Pt2Ni3Cu2Al7 (Amm2)

Pt2Ni3Cu2Al7 was built from Co2Ni3Cu2Al7 (Amm2; itself made from NiAl by substitution) by replacing Co by Pt.

Method
We optimised the atoms and lattice with plane-wave PBEsol in VASP, keeping the symmetry. For comparison we relaxed it with the machine-learned potential PET-OMat-S.

Computing times, on virtual CPUs of a shared AMD EPYC server
Method | k-points | One run
PBEsol (VASP) | 11×7×7 | 2.1 min on 12 CPUs
r2SCAN (VASP) | 11×7×7 | 13 min on 12 CPUs
PET-OMat-S | n/a | under 1 s on 1 CPU
One run is the wall time to compute the 14-atom cell from scratch, at fixed geometry with those k-points, plus any analysis of its bands, orbitals and charges, which differs between methods.

The properties listed below are for a state with no moment on Ni. The density of states is a broadened average over interpolated bands, and can be 20% or more from the value at the Fermi level itself.

Structure
data_Pt2Ni3Cu2Al7
_symmetry_space_group_name_H-M 'Amm2'
_symmetry_Int_Tables_number 38
_cell_length_a 3.084
_cell_length_b 4.088
_cell_length_c 28.532
_cell_angle_alpha 90
_cell_angle_beta 90
_cell_angle_gamma 90
loop_
_atom_site_label
_atom_site_fract_x
_atom_site_fract_y
_atom_site_fract_z
Al1 0.5 0 0.5019
Al2 0.5 0 0.0709
Al3 0.5 0 0.641
Al4 0.5 0 0.2105
Al5 0.5 0 0.7899
Al6 0.5 0 0.3557
Al7 0.5 0 0.9296
Pt1 0 0 0.715
Pt2 0 0 0.429
Ni1 0 0 0.0009
Ni2 0 0 0.1405
Ni3 0 0 0.859
Cu1 0 0 0.5715
Cu2 0 0 0.2846

Stability
At 0 K, PET-OMat-S finds no imaginary vibration in a supercell of 56 atoms.

Properties
Method | Formation energy (eV/atom) | Volume per atom (Å³) | Bulk modulus (GPa) | Density of states within 0.4 eV of E_F (states/eV per atom)
PBEsol | −0.634 | 12.85 | n/a | 0.27
PET-OMat-S | −0.613 | 13.20 | 152 | n/a

It has no band gap in PBEsol. The force field EAM has no result, as it relaxes the crystal to another structure.